Rb2SnBr3I3 (Fmm2)

Rb2SnBr3I3 was modelled from Cs2SnCl3I3 (Fmm2; itself made from Cs2SnI6 by substitution) by replacing Cl by Br, then replacing Cs by Rb.

Method
Structure relaxed by PBE in our DFT code. Also run on that structure: the hybrid PBE0@PBE (GPAW). Relaxed separately: the machine-learned potential PET-MAD-S 1.6.

Computing times, on virtual CPUs of a shared Intel Xeon (Granite Rapids) server
Method | k-points | One run
PBE (our DFT code) | 4×4×4 | 2.2 min on 1 CPU
PBE0@PBE (GPAW) | 2×2×2 | not given
PET-MAD-S 1.6 | n/a | under 1 s on 1 CPU
One run is the wall time to compute the 9-atom cell from scratch, at fixed geometry with those k-points, plus any analysis of its bands, orbitals and charges, which differs between methods.

A machine-learned potential finds that this structure, once disturbed, distorts and gains at least 8 meV per atom. Spin-orbit coupling is left out of the properties listed below, though the crystal holds I. The formation energy's elemental references include the Br2 molecule and the I2 molecule.

Properties
Property | PBE | PBE0@PBE | PET-MAD-S 1.6
Band gap (eV) | 0.50 | 2.00 | n/a
Formation energy (eV/atom) | −1.147 | n/a | −1.342
Volume per atom (Å³) | 42.14 | n/a | 39.04
Harmonic-mean electron mass (m_e) | 0.302 | n/a | n/a

In PBE the gap is direct; the valence edge is mainly I p; the conduction edge is mainly Sn s, I p and Br p.

Stability
At 0 K, PET-MAD-S 1.6 finds it unstable, with imaginary vibration at the zone centre (down to 30i cm⁻¹).

Structure
Orthorhombic, Fmm2 (No. 42), with a = 11.295 Å, b = 11.606 Å, c = 11.573 Å
Br 8d (0.2641, 0, 0.4960), 4a (0, 0, 0.7663)
Sn 4a (0, 0, 0.9964)
I 8c (0, 0.2513, 0.4982), 4a (0, 0, 0.2465)
Rb 8b (1/4, 1/4, 0.2512)

Sn has 3 Br at 2.66 and 3 I at 2.89 Å.